Relaxed structures: CsSnBrI2

Biaxial strain was applied to CsSnBrI2 in the (001) plane. Positive strain is tensile. Indices refer to the conventional cell of the ordered crystal (P4/mmm). The atoms and the rest of the lattice relaxed, so that the only stress is the imposed one.

CsSnBrI2 (P4/mmm), unstable to distortion according to a learned potential, relaxed in rev-vdW-DF2 (CP2K):
{"group": "P4/mmm", "cell": {"a": 6.297, "c": 5.853}, "sites": [["Br", "1b", 0, 0, 0.5], ["Cs", "1d", 0.5, 0.5, 0.5], ["I", "2f", 0, 0.5, 0], ["Sn", "1a", 0, 0, 0]]}

CsSnBrI2 (P4/mmm), -1.5% biaxial strain in the (001) plane, relaxed in r2SCAN (VASP):
{"group": "P4/mmm", "cell": {"a": 6.169, "c": 5.847}, "sites": [["Br", "1b", 0, 0, 0.5], ["Cs", "1d", 0.5, 0.5, 0.5], ["I", "2f", 0, 0.5, 0], ["Sn", "1a", 0, 0, 0]]}

CsSnBrI2 (P4/mmm), -1.5% biaxial strain in the (001) plane, relaxed in PBEsol (VASP):
{"group": "P4/mmm", "cell": {"a": 6.088, "c": 5.772}, "sites": [["Br", "1b", 0, 0, 0.5], ["Cs", "1d", 0.5, 0.5, 0.5], ["I", "2f", 0, 0.5, 0], ["Sn", "1a", 0, 0, 0]]}

CsSnBrI2 (P4/mmm), -1.5% biaxial strain in the (001) plane, relaxed in rev-vdW-DF2 (CP2K):
{"group": "P4/mmm", "cell": {"a": 6.202, "c": 5.878}, "sites": [["Br", "1b", 0, 0, 0.5], ["Cs", "1d", 0.5, 0.5, 0.5], ["I", "2f", 0, 0.5, 0], ["Sn", "1a", 0, 0, 0]]}

CsSnBrI2 (P4/mmm), -0.75% biaxial strain in the (001) plane, relaxed in r2SCAN (VASP):
{"group": "P4/mmm", "cell": {"a": 6.216, "c": 5.833}, "sites": [["Br", "1b", 0, 0, 0.5], ["Cs", "1d", 0.5, 0.5, 0.5], ["I", "2f", 0, 0.5, 0], ["Sn", "1a", 0, 0, 0]]}

CsSnBrI2 (P4/mmm), -0.75% biaxial strain in the (001) plane, relaxed in PBEsol (VASP):
{"group": "P4/mmm", "cell": {"a": 6.134, "c": 5.768}, "sites": [["Br", "1b", 0, 0, 0.5], ["Cs", "1d", 0.5, 0.5, 0.5], ["I", "2f", 0, 0.5, 0], ["Sn", "1a", 0, 0, 0]]}

CsSnBrI2 (P4/mmm), -0.75% biaxial strain in the (001) plane, relaxed in rev-vdW-DF2 (CP2K):
{"group": "P4/mmm", "cell": {"a": 6.25, "c": 5.865}, "sites": [["Br", "1b", 0, 0, 0.5], ["Cs", "1d", 0.5, 0.5, 0.5], ["I", "2f", 0, 0.5, 0], ["Sn", "1a", 0, 0, 0]]}

CsSnBrI2 (P4/mmm), +0.75% biaxial strain in the (001) plane, relaxed in r2SCAN (VASP):
{"group": "P4/mmm", "cell": {"a": 6.31, "c": 5.807}, "sites": [["Br", "1b", 0, 0, 0.5], ["Cs", "1d", 0.5, 0.5, 0.5], ["I", "2f", 0, 0.5, 0], ["Sn", "1a", 0, 0, 0]]}

CsSnBrI2 (P4/mmm), +0.75% biaxial strain in the (001) plane, relaxed in PBEsol (VASP):
{"group": "P4/mmm", "cell": {"a": 6.227, "c": 5.746}, "sites": [["Br", "1b", 0, 0, 0.5], ["Cs", "1d", 0.5, 0.5, 0.5], ["I", "2f", 0, 0.5, 0], ["Sn", "1a", 0, 0, 0]]}

CsSnBrI2 (P4/mmm), +0.75% biaxial strain in the (001) plane, relaxed in rev-vdW-DF2 (CP2K):
{"group": "P4/mmm", "cell": {"a": 6.344, "c": 5.841}, "sites": [["Br", "1b", 0, 0, 0.5], ["Cs", "1d", 0.5, 0.5, 0.5], ["I", "2f", 0, 0.5, 0], ["Sn", "1a", 0, 0, 0]]}

CsSnBrI2 (P4/mmm), +1.5% biaxial strain in the (001) plane, relaxed in r2SCAN (VASP):
{"group": "P4/mmm", "cell": {"a": 6.357, "c": 5.795}, "sites": [["Br", "1b", 0, 0, 0.5], ["Cs", "1d", 0.5, 0.5, 0.5], ["I", "2f", 0, 0.5, 0], ["Sn", "1a", 0, 0, 0]]}

CsSnBrI2 (P4/mmm), +1.5% biaxial strain in the (001) plane, relaxed in PBEsol (VASP):
{"group": "P4/mmm", "cell": {"a": 6.273, "c": 5.736}, "sites": [["Br", "1b", 0, 0, 0.5], ["Cs", "1d", 0.5, 0.5, 0.5], ["I", "2f", 0, 0.5, 0], ["Sn", "1a", 0, 0, 0]]}

CsSnBrI2 (P4/mmm), +1.5% biaxial strain in the (001) plane, relaxed in rev-vdW-DF2 (CP2K):
{"group": "P4/mmm", "cell": {"a": 6.391, "c": 5.83}, "sites": [["Br", "1b", 0, 0, 0.5], ["Cs", "1d", 0.5, 0.5, 0.5], ["I", "2f", 0, 0.5, 0], ["Sn", "1a", 0, 0, 0]]}

CsSnBrI2 (P4/mmm), +1.5% biaxial strain in the (001) plane, other dimensions held, relaxed in r2SCAN (VASP):
{"group": "P4/mmm", "cell": {"a": 6.357, "c": 5.82}, "sites": [["Br", "1b", 0, 0, 0.5], ["Cs", "1d", 0.5, 0.5, 0.5], ["I", "2f", 0, 0.5, 0], ["Sn", "1a", 0, 0, 0]]}

CsSnBrI2 (P4/mmm), +1.5% biaxial strain in the (001) plane, other dimensions held, relaxed in PBEsol (VASP):
{"group": "P4/mmm", "cell": {"a": 6.273, "c": 5.757}, "sites": [["Br", "1b", 0, 0, 0.5], ["Cs", "1d", 0.5, 0.5, 0.5], ["I", "2f", 0, 0.5, 0], ["Sn", "1a", 0, 0, 0]]}

CsSnBrI2 (P4/mmm), +1.5% biaxial strain in the (001) plane, other dimensions held, relaxed in rev-vdW-DF2 (CP2K):
{"group": "P4/mmm", "cell": {"a": 6.391, "c": 5.853}, "sites": [["Br", "1b", 0, 0, 0.5], ["Cs", "1d", 0.5, 0.5, 0.5], ["I", "2f", 0, 0.5, 0], ["Sn", "1a", 0, 0, 0]]}
